Relaxed structures: Cu2CdSnTe4

In Cu2CdSnTe4, every Cu atom was replaced by Li, Au or Tl. Each began in the structure of Cu2CdSnTe4, and the atoms and the lattice relaxed within its symmetry.

Cu2CdSnTe4 (I-42m), relaxed in LDA (VASP):
{"group": "I-42m", "cell": {"a": 6.137, "c": 12.176}, "sites": [["Cd", "2a", 0, 0, 0], ["Cu", "4d", 0, 0.5, 0.25], ["Sn", "2b", 0, 0, 0.5], ["Te", "8i", 0.2499, 0.2499, 0.6434]]}

Cu2CdSnTe4 (I-42m), relaxed in r2SCANh (VASP):
{"group": "I-42m", "cell": {"a": 6.248, "c": 12.34}, "sites": [["Cd", "2a", 0, 0, 0], ["Cu", "4d", 0, 0.5, 0.25], ["Sn", "2b", 0, 0, 0.5], ["Te", "8i", 0.2464, 0.2464, 0.6407]]}

Li2CdSnTe4 (I-42m), relaxed in SOGGA11 (VASP):
{"group": "I-42m", "cell": {"a": 6.497, "c": 12.83}, "sites": [["Cd", "2a", 0, 0, 0], ["Li", "4d", 0, 0.5, 0.25], ["Sn", "2b", 0, 0, 0.5], ["Te", "8i", 0.2412, 0.2412, 0.6338]]}

Li2CdSnTe4 (I-42m), relaxed in r2SCANh (VASP):
{"group": "I-42m", "cell": {"a": 6.37, "c": 12.934}, "sites": [["Cd", "2a", 0, 0, 0], ["Li", "4d", 0, 0.5, 0.25], ["Sn", "2b", 0, 0, 0.5], ["Te", "8i", 0.2436, 0.2436, 0.6296]]}

Au2CdSnTe4 (I-42m), relaxed in LDA (VASP):
{"group": "I-42m", "cell": {"a": 6.354, "c": 12.556}, "sites": [["Au", "4d", 0, 0.5, 0.25], ["Cd", "2a", 0, 0, 0], ["Sn", "2b", 0, 0, 0.5], ["Te", "8i", 0.2497, 0.2497, 0.1339]]}

Tl2CdSnTe4 (I-42m), unstable to distortion according to a learned potential, relaxed in SOGGA11 (VASP):
{"group": "I-42m", "cell": {"a": 6.823, "c": 16.721}, "sites": [["Cd", "2a", 0, 0, 0], ["Sn", "2b", 0, 0, 0.5], ["Te", "8i", 0.2377, 0.2377, 0.5974], ["Tl", "4d", 0, 0.5, 0.25]]}

Tl2CdSnTe4 (I-42m), unstable to distortion according to a learned potential, relaxed in HSE06 (our DFT code):
{"group": "I-42m", "cell": {"a": 6.434, "c": 16.61}, "sites": [["Cd", "2a", 0, 0, 0], ["Sn", "2b", 0, 0, 0.5], ["Te", "8i", 0.2424, 0.2424, 0.6003], ["Tl", "4d", 0, 0.5, 0.25]]}
